Relaxed structures from a DFT study of C on O's site in HfO2 (P21/c); threefold O site, C relaxed off the site, like an interstitial beside a vacancy

They can include metastable forms, forms that only their symmetry keeps from distorting, and reference structures, such as a clean host or a free molecule. Many lattices were held, and may come from another functional.

A supercell with the defect (1 C, 24 Hf and 47 O atoms, charge +4), relaxed in r2SCAN:
72
Lattice="5.95 -5.1583 -5.2013 5.95 5.1583 -5.2013 9.3195 0 5.1823" pbc="T T T"
Hf 12.664 0.047 -8.905
O 11.299 1.267 -7.8
O 11.74 -1.338 -7.711
O 8.416 0.814 -6.936
Hf 10.088 -0.278 -6.689
Hf 15.359 -0.235 -6.698
Hf 7.281 2.362 -6.267
Hf 12.014 2.441 -6.186
O 14.067 -1.663 -6.088
O 9.005 3.42 -5.99
O 8.963 -1.845 -5.936
O 15.915 1.236 -5.302
O 10.677 1.257 -5.246
O 6.24 -1.279 -5.089
O 11.337 -1.216 -5.145
O 16.403 -1.25 -5.112
O 6.172 3.893 -5.12
O 13.138 1.704 -4.631
O 7.898 1.851 -4.273
Hf 14.801 -2.349 -4.169
Hf 9.899 -2.271 -4.115
Hf 14.86 2.696 -4.078
Hf 9.623 2.839 -4.065
Hf 6.861 0.183 -3.695
Hf 11.978 0.248 -3.705
Hf 17.061 0.2 -3.695
O 7.972 -3.233 -3.556
O 8.718 -0.657 -3.574
O 13.667 -0.824 -3.452
O 18.74 -0.908 -3.377
O 8.533 4.457 -3.387
O 10.419 -3.787 -2.683
O 5.278 1.321 -2.693
O 15.482 1.323 -2.72
O 10.377 1.368 -2.688
O 5.711 -1.326 -2.499
O 10.952 -1.293 -2.527
O 15.935 -1.317 -2.543
O 10.846 3.857 -2.499
C 8.109 -3.354 -2.25
O 12.72 0.939 -1.883
O 12.712 -4.286 -1.823
O 7.534 0.681 -1.702
O 2.397 0.848 -1.732
Hf 9.374 -0.107 -1.636
O 8.239 -2.255 -1.545
Hf 14.376 -0.191 -1.542
Hf 4.13 -0.145 -1.541
Hf 16.515 -2.716 -1.213
Hf 11.546 -2.791 -1.081
Hf 6.43 2.324 -1.11
Hf 11.525 2.384 -1.08
O 13.227 -1.686 -0.791
O 13.218 3.462 -0.821
O 15.188 -3.903 -0.076
O 15.03 1.227 -0.126
O 4.818 1.278 -0.088
O 9.939 1.265 -0.144
O 10.231 -1.273 0.02
O 5.306 -1.223 0.118
O 12.285 -3.459 0.798
O 12.228 1.684 0.792
O 7.136 1.757 0.778
Hf 13.932 2.727 1.05
Hf 13.957 -2.334 1.078
Hf 6.02 0.24 1.51
Hf 11.013 0.197 1.483
O 7.701 -0.912 1.685
O 12.733 -0.86 1.773
O 9.467 1.342 2.444
O 9.997 -1.351 2.683
Hf 8.448 -0.224 3.638

A supercell with the defect (1 C, 48 Hf and 95 O atoms, charge +4), relaxed in r2SCAN:
144
Lattice="-4.2297 10.3166 -5.1886 -4.2297 -10.3166 -5.1886 -6.8102 0 10.3962" pbc="T T T"
Hf -7.667 0.024 -8.883
O -9.009 1.272 -7.783
O -8.62 -1.337 -7.681
C -6.274 1.752 -7.444
O -6.861 -4.294 -6.988
Hf -10.265 -0.255 -6.69
O -6.194 2.85 -6.732
Hf -8.01 -2.801 -6.247
Hf -8.327 2.422 -6.146
O -6.231 -6.898 -5.988
O -6.332 -1.607 -5.995
O -4.49 -3.913 -5.296
O -4.488 1.208 -5.276
O -4.456 6.405 -5.319
O -4.279 -9.057 -5.234
O -9.674 1.227 -5.239
O -4.222 3.875 -5.165
O -9.08 -1.247 -5.081
O -7.237 1.671 -4.579
O -7.255 -3.431 -4.395
O -7.299 6.879 -4.366
Hf -5.533 -7.502 -4.101
Hf -5.545 -2.363 -4.098
Hf -10.642 -2.348 -4.088
Hf -5.598 7.896 -4.134
Hf -5.512 2.687 -4.035
Hf -3.321 -4.954 -3.684
Hf -8.448 -4.936 -3.683
Hf -3.317 0.192 -3.654
Hf -3.372 5.372 -3.693
Hf -8.437 0.186 -3.647
Hf -8.447 5.366 -3.64
O -6.731 4.226 -3.506
O -6.713 -6 -3.422
O -6.715 -0.862 -3.385
O -11.808 -0.827 -3.377
O -10.004 -3.809 -2.695
O -4.888 -3.82 -2.693
O -9.996 1.333 -2.669
O -4.885 1.322 -2.672
O -4.929 6.477 -2.718
O -4.456 -6.494 -2.472
O -9.498 -1.301 -2.474
O -4.407 -1.327 -2.484
O -9.533 3.832 -2.472
O -4.405 3.81 -2.502
O -7.717 -4.276 -1.79
O -2.589 0.841 -1.756
O -7.646 0.91 -1.838
O -7.694 5.991 -1.792
O -2.657 -4.492 -1.684
O -12.835 0.863 -1.667
Hf -6.037 -5.328 -1.527
Hf -11.083 -0.179 -1.487
Hf -5.968 -0.232 -1.495
Hf -5.968 4.937 -1.527
Hf -8.876 -2.764 -1.063
Hf -3.789 -2.816 -1.079
Hf -8.834 2.371 -1.09
Hf -8.877 7.516 -1.078
Hf -3.743 2.366 -1.048
O -2.036 -1.794 -0.87
O -7.131 -6.892 -0.788
O -12.242 -1.695 -0.768
O -7.154 -1.703 -0.787
O -7.119 3.431 -0.828
O -7.147 8.564 -0.812
O -12.247 3.35 -0.728
O -10.45 -3.872 -0.092
O -5.354 -3.93 -0.09
O -5.3 1.24 -0.09
O -10.44 1.291 -0.068
O -10.434 6.417 -0.08
O -5.341 6.399 -0.112
O -9.942 -6.381 0.106
O -4.878 -6.423 0.14
O -4.825 -1.276 0.106
O -9.942 -1.22 0.127
O -9.882 3.947 0.098
O -4.822 3.903 0.1
O -8.136 -3.428 0.83
O -8.116 1.728 0.804
O -2.974 1.703 0.83
O -8.124 6.912 0.818
O -8.189 -8.567 0.871
O -13.241 -3.399 0.853
Hf -11.503 -2.361 1.091
Hf -6.407 -2.37 1.094
Hf -6.388 2.793 1.081
Hf -11.322 2.888 1.088
Hf -6.503 -7.521 1.159
Hf -9.315 -4.912 1.517
Hf -9.253 0.218 1.525
Hf -4.202 0.206 1.518
Hf -9.227 5.404 1.519
O -13.233 1.888 1.643
O -12.526 4.469 1.663
O -7.628 -6.015 1.844
O -7.561 -0.85 1.797
O -12.685 -0.777 1.838
O -2.448 -0.849 1.77
O -7.542 4.318 1.778
O -10.869 -3.817 2.502
O -5.795 -3.844 2.518
O -5.76 1.33 2.495
O -10.828 1.351 2.526
O -10.846 6.496 2.518
O -10.402 -6.468 2.681
O -10.365 -1.333 2.727
O -5.258 -1.336 2.703
O -10.298 3.841 2.696
O -5.258 3.834 2.706
O -10.359 8.985 2.72
O -8.562 0.845 3.436
O -3.468 0.854 3.422
O -8.543 6.028 3.417
O -8.595 -4.344 3.466
Hf -11.857 5.043 3.579
Hf -6.861 -5.363 3.705
Hf -11.958 -5.333 3.675
Hf -11.817 -0.272 3.722
Hf -6.824 -0.211 3.688
Hf -6.817 4.958 3.679
Hf -9.779 -7.862 4.013
Hf -9.706 -2.807 4.148
Hf -9.703 2.359 4.135
Hf -4.647 2.372 4.119
Hf -9.69 7.529 4.126
O -7.992 -1.739 4.387
O -8.025 3.459 4.384
O -6.219 1.263 5.092
O -10.743 -6.42 5.321
O -10.778 -1.269 5.317
O -5.694 -1.237 5.305
O -10.833 9.045 5.297
O -9.035 1.768 6.035
O -9.031 -3.367 6.085
Hf -7.263 -2.356 6.269
Hf -7.29 2.808 6.255
Hf -5.087 0.201 6.732
O -8.392 -0.809 6.974
O -8.47 4.32 6.967
O -6.653 1.349 7.691
Hf -7.696 -0.221 8.866

A supercell with the defect (1 C, 24 Hf and 47 O atoms, charge +4), relaxed in HSE06:
72
Lattice="5.9533 -5.1465 -5.1997 5.9533 5.1465 -5.1997 9.3196 0 5.1751" pbc="T T T"
Hf 12.665 0.036 -8.9
O 11.315 1.257 -7.792
O 11.732 -1.34 -7.708
O 8.427 0.82 -6.946
Hf 10.088 -0.282 -6.688
Hf 15.355 -0.239 -6.695
Hf 7.283 2.353 -6.261
Hf 12.013 2.436 -6.182
O 14.059 -1.653 -6.072
O 8.995 3.425 -5.974
O 8.956 -1.838 -5.922
O 15.923 1.232 -5.3
O 10.681 1.254 -5.244
O 6.229 -1.28 -5.086
O 16.396 -1.252 -5.11
O 11.33 -1.216 -5.143
O 6.161 3.877 -5.116
O 13.14 1.693 -4.638
O 7.906 1.832 -4.285
Hf 14.798 -2.347 -4.172
Hf 9.896 -2.267 -4.112
Hf 14.859 2.684 -4.074
Hf 9.623 2.83 -4.066
Hf 6.86 0.18 -3.691
Hf 11.979 0.246 -3.703
Hf 17.064 0.195 -3.695
O 8.714 -0.666 -3.561
O 7.978 -3.245 -3.545
O 18.731 -0.923 -3.367
O 13.658 -0.834 -3.441
O 8.523 4.429 -3.372
O 10.423 -3.781 -2.683
O 5.282 1.311 -2.693
O 15.49 1.314 -2.722
O 10.382 1.361 -2.688
O 5.697 -1.326 -2.496
O 10.946 -1.289 -2.526
O 15.926 -1.315 -2.544
O 10.837 3.847 -2.499
C 8.124 -3.364 -2.25
O 12.728 0.949 -1.898
O 12.718 -4.268 -1.835
O 7.537 0.686 -1.713
O 2.4 0.857 -1.746
Hf 9.375 -0.106 -1.641
O 8.22 -2.273 -1.549
Hf 14.371 -0.192 -1.545
Hf 4.125 -0.147 -1.544
Hf 16.514 -2.711 -1.22
Hf 11.543 -2.789 -1.081
Hf 6.427 2.314 -1.106
Hf 11.524 2.377 -1.08
O 13.215 -1.673 -0.78
O 13.208 3.463 -0.81
O 15.2 -3.899 -0.081
O 15.036 1.222 -0.131
O 4.82 1.274 -0.088
O 9.944 1.262 -0.147
O 10.213 -1.273 0.018
O 5.296 -1.224 0.118
O 12.294 -3.468 0.781
O 7.138 1.738 0.767
O 12.234 1.662 0.773
Hf 13.928 2.716 1.043
Hf 13.953 -2.331 1.07
Hf 6.014 0.237 1.513
Hf 11.01 0.194 1.481
O 7.691 -0.922 1.696
O 12.72 -0.875 1.78
O 9.47 1.335 2.439
O 9.985 -1.35 2.68
Hf 8.44 -0.227 3.631

A supercell with the defect (1 C, 24 Hf and 47 O atoms, charge +4), relaxed in PBEsol:
72
Lattice="5.9388 -5.1564 -5.1834 5.9388 5.1564 -5.1834 9.2859 0 5.1461" pbc="T T T"
Hf 12.631 0.053 -8.866
O 11.253 1.266 -7.777
O 11.709 -1.343 -7.687
O 8.383 0.794 -6.898
Hf 10.062 -0.286 -6.667
Hf 15.319 -0.241 -6.682
Hf 7.255 2.352 -6.241
Hf 11.983 2.425 -6.172
O 14.031 -1.675 -6.083
O 8.991 3.395 -5.985
O 8.945 -1.859 -5.929
O 15.858 1.231 -5.287
O 10.646 1.245 -5.227
O 6.228 -1.282 -5.078
O 16.363 -1.25 -5.112
O 11.314 -1.22 -5.136
O 6.161 3.892 -5.103
O 13.099 1.708 -4.611
Hf 14.764 -2.347 -4.167
O 7.871 1.856 -4.249
Hf 9.876 -2.273 -4.106
Hf 14.821 2.7 -4.074
Hf 9.6 2.839 -4.055
Hf 6.835 0.183 -3.684
Hf 11.939 0.248 -3.699
Hf 17.002 0.203 -3.693
O 7.947 -3.226 -3.561
O 8.695 -0.656 -3.578
O 13.634 -0.816 -3.461
O 18.69 -0.892 -3.398
O 8.513 4.462 -3.387
O 10.371 -3.791 -2.674
O 5.258 1.316 -2.678
O 15.427 1.321 -2.714
O 10.344 1.365 -2.684
O 15.891 -1.325 -2.557
O 5.704 -1.331 -2.497
O 10.924 -1.3 -2.528
O 10.817 3.85 -2.502
C 8.063 -3.338 -2.254
O 12.672 0.914 -1.867
O 12.66 -4.304 -1.813
O 7.505 0.667 -1.693
O 2.38 0.826 -1.712
Hf 9.346 -0.117 -1.639
O 8.228 -2.247 -1.542
Hf 4.122 -0.158 -1.535
Hf 14.337 -0.204 -1.548
Hf 16.459 -2.728 -1.225
Hf 11.501 -2.797 -1.084
Hf 6.405 2.313 -1.109
Hf 11.484 2.373 -1.085
O 13.192 -1.709 -0.815
O 13.186 3.438 -0.843
O 15.13 -3.905 -0.087
O 14.977 1.22 -0.132
O 4.799 1.27 -0.085
O 9.901 1.259 -0.147
O 10.205 -1.274 0.006
O 5.285 -1.224 0.108
O 12.229 -3.444 0.796
O 12.178 1.698 0.794
O 7.106 1.761 0.781
Hf 13.892 2.731 1.033
Hf 13.914 -2.337 1.057
Hf 5.989 0.238 1.499
Hf 10.972 0.198 1.467
O 7.676 -0.904 1.665
O 12.699 -0.849 1.738
O 9.425 1.338 2.429
O 9.966 -1.356 2.656
Hf 8.418 -0.232 3.612
